Computed properties of Sn2GeSi11C2 (Cm)

This crystal was built from Ge3Si11C2 (Cm; itself made from Si by substitution) by replacing 66.7% of the Ge by Sn in an ordered pattern.

Method
Structure relaxed by PBEsol in the program GPAW. Relaxed separately: the machine-learned potential MACE-MPA-0.

Computing times, on virtual CPUs of a shared server
Method | k-points | One run
PBEsol (GPAW) | 8×5×8 | 10 min on 8 CPUs
MACE-MPA-0 | n/a | under 1 s on 1 CPU
One run is the wall time to compute the 16-atom cell from scratch, at fixed geometry with those k-points, plus any analysis of its bands, orbitals and charges, which differs between methods.

The density of states is a broadened average over interpolated bands, and can be 20% or more from the value at the Fermi level itself. The formation energy's elemental references include diamond-cubic C.

Properties
Method | Formation energy (eV/atom) | Volume per atom (Å³) | Bulk modulus (GPa) | Density of states within 0.4 eV of E_F (states/eV per atom)
PBEsol | 0.324 | 18.73 | n/a | 0.20
MACE-MPA-0 | 0.278 | 19.07 | 65 | n/a

It has no band gap in PBEsol.

Stability
At 0 K, MACE-MPA-0 finds no imaginary vibration in a supercell of 64 atoms. In PBEsol it is unstable against its elements.

Structure
The crystal is monoclinic (Cm). Its primitive cell in POSCAR format:
Sn2GeSi11C2
1.0
0 3.6539 0
-1.6463 0 6.3441
11.2735 -1.8269 6.3709
C Si Sn Ge
2 11 2 1
Direct
0.1085 0.5723 0.2169
0.3599 0.3059 0.7199
0.03 0.6582 0.0601
0.6367 0.6664 0.2734
0.7352 0.5694 0.4704
0.5215 0.1229 0.0431
0.1299 0.2625 0.2598
0.6127 0.0616 0.2253
0.7639 0.8694 0.5278
0.8558 0.7939 0.7116
0.4865 0.8419 0.973
0.2828 0.3945 0.5655
0.8793 0.4153 0.7585
0.2298 0.1261 0.4597
0.9799 0.3708 0.9598
0.3876 0.9689 0.7752